Relaxed structures: Sc3Ni2Zn

In Sc3Ni2Zn, every Ni atom was replaced by Li, Rh, Ag or Au. Each began in the structure of Sc3Ni2Zn, and the atoms and the lattice relaxed within its symmetry.

Sc3Ni2Zn (P4/mmm), relaxed in LDA (VASP):
{"group": "P4/mmm", "cell": {"a": 3.145, "c": 9.435}, "sites": [["Ni", "2h", 0.5, 0.5, 0.1614], ["Sc", "1a", 0, 0, 0], ["Sc", "2g", 0, 0, 0.317], ["Zn", "1d", 0.5, 0.5, 0.5]]}

Sc3Ni2Zn (P4/mmm), relaxed in MS-PBEl (VASP):
{"group": "P4/mmm", "cell": {"a": 3.23, "c": 9.723}, "sites": [["Ni", "2h", 0.5, 0.5, 0.1615], ["Sc", "1a", 0, 0, 0], ["Sc", "2g", 0, 0, 0.3168], ["Zn", "1d", 0.5, 0.5, 0.5]]}

Sc3Li2Zn (P4/mmm), relaxed in LDA (VASP):
{"group": "P4/mmm", "cell": {"a": 3.327, "c": 10.197}, "sites": [["Li", "2h", 0.5, 0.5, 0.173], ["Sc", "1a", 0, 0, 0], ["Sc", "2g", 0, 0, 0.347], ["Zn", "1d", 0.5, 0.5, 0.5]]}

Sc3Li2Zn (P4/mmm), relaxed in r2SCAN (our DFT code):
{"group": "P4/mmm", "cell": {"a": 3.398, "c": 10.549}, "sites": [["Li", "2h", 0.5, 0.5, 0.1732], ["Sc", "1a", 0, 0, 0], ["Sc", "2g", 0, 0, 0.3477], ["Zn", "1d", 0.5, 0.5, 0.5]]}

Sc3Li2Zn (P4/mmm), relaxed in MS-PBEl (VASP):
{"group": "P4/mmm", "cell": {"a": 3.431, "c": 10.5}, "sites": [["Li", "2h", 0.5, 0.5, 0.1722], ["Sc", "1a", 0, 0, 0], ["Sc", "2g", 0, 0, 0.3452], ["Zn", "1d", 0.5, 0.5, 0.5]]}

Sc3Li2Zn (P4/mmm), relaxed in HSE06 (our DFT code):
{"group": "P4/mmm", "cell": {"a": 3.392, "c": 10.662}, "sites": [["Li", "2h", 0.5, 0.5, 0.1717], ["Sc", "1a", 0, 0, 0], ["Sc", "2g", 0, 0, 0.3464], ["Zn", "1d", 0.5, 0.5, 0.5]]}

Sc3Rh2Zn (P4/mmm), relaxed in LDA (VASP):
{"group": "P4/mmm", "cell": {"a": 3.164, "c": 9.772}, "sites": [["Rh", "2h", 0.5, 0.5, 0.1642], ["Sc", "1a", 0, 0, 0], ["Sc", "2g", 0, 0, 0.3239], ["Zn", "1d", 0.5, 0.5, 0.5]]}

Sc3Rh2Zn (P4/mmm), relaxed in r2SCAN (our DFT code):
{"group": "P4/mmm", "cell": {"a": 3.216, "c": 9.982}, "sites": [["Rh", "2h", 0.5, 0.5, 0.1638], ["Sc", "1a", 0, 0, 0], ["Sc", "2g", 0, 0, 0.3228], ["Zn", "1d", 0.5, 0.5, 0.5]]}

Sc3Rh2Zn (P4/mmm), relaxed in MS-PBEl (VASP):
{"group": "P4/mmm", "cell": {"a": 3.235, "c": 10.062}, "sites": [["Rh", "2h", 0.5, 0.5, 0.1634], ["Sc", "1a", 0, 0, 0], ["Sc", "2g", 0, 0, 0.3226], ["Zn", "1d", 0.5, 0.5, 0.5]]}

Sc3Rh2Zn (P4/mmm), relaxed in HSE06 (our DFT code):
{"group": "P4/mmm", "cell": {"a": 3.207, "c": 10.068}, "sites": [["Rh", "2h", 0.5, 0.5, 0.1626], ["Sc", "1a", 0, 0, 0], ["Sc", "2g", 0, 0, 0.3211], ["Zn", "1d", 0.5, 0.5, 0.5]]}

Sc3Ag2Zn (P4/mmm), relaxed in LDA (VASP):
{"group": "P4/mmm", "cell": {"a": 3.307, "c": 9.987}, "sites": [["Ag", "2h", 0.5, 0.5, 0.1725], ["Sc", "1a", 0, 0, 0], ["Sc", "2g", 0, 0, 0.3411], ["Zn", "1d", 0.5, 0.5, 0.5]]}

Sc3Ag2Zn (P4/mmm), relaxed in r2SCAN (our DFT code):
{"group": "P4/mmm", "cell": {"a": 3.383, "c": 10.19}, "sites": [["Ag", "2h", 0.5, 0.5, 0.1724], ["Sc", "1a", 0, 0, 0], ["Sc", "2g", 0, 0, 0.34], ["Zn", "1d", 0.5, 0.5, 0.5]]}

Sc3Ag2Zn (P4/mmm), relaxed in MS-PBEl (VASP):
{"group": "P4/mmm", "cell": {"a": 3.409, "c": 10.19}, "sites": [["Ag", "2h", 0.5, 0.5, 0.1716], ["Sc", "1a", 0, 0, 0], ["Sc", "2g", 0, 0, 0.3383], ["Zn", "1d", 0.5, 0.5, 0.5]]}

Sc3Ag2Zn (P4/mmm), relaxed in HSE06 (our DFT code):
{"group": "P4/mmm", "cell": {"a": 3.401, "c": 10.246}, "sites": [["Ag", "2h", 0.5, 0.5, 0.1716], ["Sc", "1a", 0, 0, 0], ["Sc", "2g", 0, 0, 0.3389], ["Zn", "1d", 0.5, 0.5, 0.5]]}

Sc3Au2Zn (P4/mmm), relaxed in PBEsol (our DFT code):
{"group": "P4/mmm", "cell": {"a": 3.363, "c": 9.853}, "sites": [["Au", "2h", 0.5, 0.5, 0.1722], ["Sc", "1a", 0, 0, 0], ["Sc", "2g", 0, 0, 0.337], ["Zn", "1d", 0.5, 0.5, 0.5]]}

Sc3Au2Zn (P4/mmm), relaxed in LDA (VASP):
{"group": "P4/mmm", "cell": {"a": 3.327, "c": 9.756}, "sites": [["Au", "2h", 0.5, 0.5, 0.1727], ["Sc", "1a", 0, 0, 0], ["Sc", "2g", 0, 0, 0.3382], ["Zn", "1d", 0.5, 0.5, 0.5]]}

Sc3Au2Zn (P4/mmm), relaxed in r2SCAN (our DFT code):
{"group": "P4/mmm", "cell": {"a": 3.393, "c": 9.937}, "sites": [["Au", "2h", 0.5, 0.5, 0.1726], ["Sc", "1a", 0, 0, 0], ["Sc", "2g", 0, 0, 0.3362], ["Zn", "1d", 0.5, 0.5, 0.5]]}

Sc3Au2Zn (P4/mmm), relaxed in MS-PBEl (VASP):
{"group": "P4/mmm", "cell": {"a": 3.402, "c": 9.998}, "sites": [["Au", "2h", 0.5, 0.5, 0.1714], ["Sc", "1a", 0, 0, 0], ["Sc", "2g", 0, 0, 0.3346], ["Zn", "1d", 0.5, 0.5, 0.5]]}

Sc3Au2Zn (P4/mmm), relaxed in HSE06 (our DFT code):
{"group": "P4/mmm", "cell": {"a": 3.389, "c": 10.087}, "sites": [["Au", "2h", 0.5, 0.5, 0.1726], ["Sc", "1a", 0, 0, 0], ["Sc", "2g", 0, 0, 0.3342], ["Zn", "1d", 0.5, 0.5, 0.5]]}

Sc3Ag2Zn (P4/mmm), held on the lattice of Sc3Ni2Zn, relaxed in PBEsol (our DFT code):
{"group": "P4/mmm", "cell": {"a": 3.181, "c": 9.564}, "sites": [["Ag", "2h", 0.5, 0.5, 0.173], ["Sc", "1a", 0, 0, 0], ["Sc", "2g", 0, 0, 0.3429], ["Zn", "1d", 0.5, 0.5, 0.5]]}

Sc3Ag2Zn (P4/mmm), held on the lattice of Sc3Ni2Zn, relaxed in LDA (VASP):
{"group": "P4/mmm", "cell": {"a": 3.145, "c": 9.435}, "sites": [["Ag", "2h", 0.5, 0.5, 0.1733], ["Sc", "1a", 0, 0, 0], ["Sc", "2g", 0, 0, 0.3435], ["Zn", "1d", 0.5, 0.5, 0.5]]}

Sc3Ag2Zn (P4/mmm), held on the lattice of Sc3Ni2Zn, relaxed in r2SCAN (our DFT code):
{"group": "P4/mmm", "cell": {"a": 3.206, "c": 9.647}, "sites": [["Ag", "2h", 0.5, 0.5, 0.173], ["Sc", "1a", 0, 0, 0], ["Sc", "2g", 0, 0, 0.3425], ["Zn", "1d", 0.5, 0.5, 0.5]]}

Sc3Ag2Zn (P4/mmm), held on the lattice of Sc3Ni2Zn, relaxed in MS-PBEl (VASP):
{"group": "P4/mmm", "cell": {"a": 3.23, "c": 9.723}, "sites": [["Ag", "2h", 0.5, 0.5, 0.1725], ["Sc", "1a", 0, 0, 0], ["Sc", "2g", 0, 0, 0.3411], ["Zn", "1d", 0.5, 0.5, 0.5]]}

Sc3Ag2Zn (P4/mmm), held on the lattice of Sc3Ni2Zn, relaxed in HSE06 (our DFT code):
{"group": "P4/mmm", "cell": {"a": 3.215, "c": 9.685}, "sites": [["Ag", "2h", 0.5, 0.5, 0.1724], ["Sc", "1a", 0, 0, 0], ["Sc", "2g", 0, 0, 0.3418], ["Zn", "1d", 0.5, 0.5, 0.5]]}
